Computed properties of CaZrAl2Pb2 (I4mm)

The starting structure is that of TbTiGe (I4/mmm), with Tb replaced by equal parts of Ca and Zr and Ti replaced by Al and Ge replaced by Pb in one ordered arrangement.

LDA: plane-wave DFT (Quantum ESPRESSO), gave the structure
PET-MAD-S 1.6: machine-learned potential, relaxed for itself

Computing times, on virtual CPUs of a shared server
Method | k-points | One run
LDA (Quantum ESPRESSO) | 9×9×9 | 91 s on 6 CPUs
PET-MAD-S 1.6 | n/a | under 1 s on 1 CPU
One run is the wall time to compute the 6-atom cell from scratch, at fixed geometry with those k-points, plus any analysis of its bands, orbitals and charges, which differs between methods.

The density of states is a broadened average over interpolated bands, and can be 20% or more from the value at the Fermi level itself.

data_CaZrAl2Pb2
_symmetry_space_group_name_H-M 'I4mm'
_symmetry_Int_Tables_number 107
_cell_length_a 4.26
_cell_length_b 4.26
_cell_length_c 14.677
_cell_angle_alpha 90
_cell_angle_beta 90
_cell_angle_gamma 90
loop_
_atom_site_label
_atom_site_fract_x
_atom_site_fract_y
_atom_site_fract_z
Al1 0 0.5 0.0014
Ca1 0 0 0.3521
Zr1 0 0 0.6375
Pb1 0 0 0.8555
Pb2 0 0 0.1521

Formation energy (eV/atom): LDA gives −0.271, PET-MAD-S 1.6 gives −0.268
Volume per atom (Å³): LDA gives 22.20, PET-MAD-S 1.6 gives 23.83
Density of states at E_F (states/eV per atom): LDA gives 0.43
Highest phonon at Γ (cm⁻¹): PET-MAD-S 1.6 gives 276

It has no band gap in LDA, and the states at the Fermi level are mainly Zr d and Pb p. With 13×13×13 k-points in place of 9×9×9, LDA gives a density of states at E_F of 0.47 states/eV per atom.

At 0 K, LDA in the program GPAW finds almost no stiffness against one strain.